YNiHgSi2 (I-4m2)

YNiHgSi2 was derived from YNiZnSi2 (I-4m2) by replacing Zn by Hg.

The geometry is from r2SCAN (our DFT code, 500 eV cutoff) under symmetry constraints. Values from the hybrid HSE06 (our DFT code), PBEsol (our DFT code) and the machine-learned potential MACE-MPA-0 follow a separate relaxation.

Computing times, on virtual CPUs of a shared AMD EPYC server
Method | k-points | One run
r2SCAN (our DFT code) | 9×9×9 | 48 s on 1 CPU
r2SCAN (VASP) | 9×9×9 | not given
PBEsol (our DFT code) | 9×9×9 | 30 s on 1 CPU
LAK (VASP) | 9×9×9 | not given
mBEEF (VASP) | 9×9×9 | not given
HSE06 (our DFT code) | 7×7×7 | 71 s on 2 CPUs
MACE-MPA-0 | n/a | under 1 s on 1 CPU
One run is the wall time to compute the 5-atom cell from scratch, at fixed geometry with those k-points, plus any analysis of its bands, orbitals and charges, which differs between methods.

The properties listed below are for a state with no moment on Ni. HSE06 tends to make a metal's bands too wide and its moments too large, so a GGA is often nearer to measurement. The density of states is a broadened average over interpolated bands, and can be 20% or more from the value at the Fermi level itself.

The crystal is tetragonal (I-4m2). Its primitive cell in extended XYZ format, in Å:
5
Lattice="0 -4.076 0 -4.076 0 0 2.038 -2.038 -5.1984" pbc="T T T"
Si -2.038 -2.038 -1.153
Si 0 -4.076 -4.046
Ni 0 -2.038 -2.599
Hg -2.038 -4.076 -2.599
Y 0 0 0

At 0 K, r2SCAN finds no imaginary vibration at the zone centre.

Formation energy (eV/atom): r2SCAN gives −0.410, HSE06 gives −0.458, PBEsol gives −0.489, MACE-MPA-0 gives −0.376
Volume per atom (Å³): r2SCAN gives 17.27, HSE06 gives 17.23, PBEsol gives 16.90, MACE-MPA-0 gives 17.66
Bulk modulus (GPa): HSE06 gives 118, PBEsol gives 121, MACE-MPA-0 gives 100
Density of states at E_F (states/eV per atom): r2SCAN gives 0.23, HSE06 gives 0.19, PBEsol gives 0.24
Shear modulus (GPa): HSE06 gives 57, PBEsol gives 55, MACE-MPA-0 gives 39
Debye temperature from elasticity (K): HSE06 gives 349, PBEsol gives 340, MACE-MPA-0 gives 291
Highest phonon at Γ (cm⁻¹): r2SCAN gives 477, HSE06 gives 475, PBEsol gives 480, MACE-MPA-0 gives 443

It has no band gap in r2SCAN. It has none in HSE06 either. LAK in the program VASP disagrees on the formation energy, giving −0.168 eV/atom.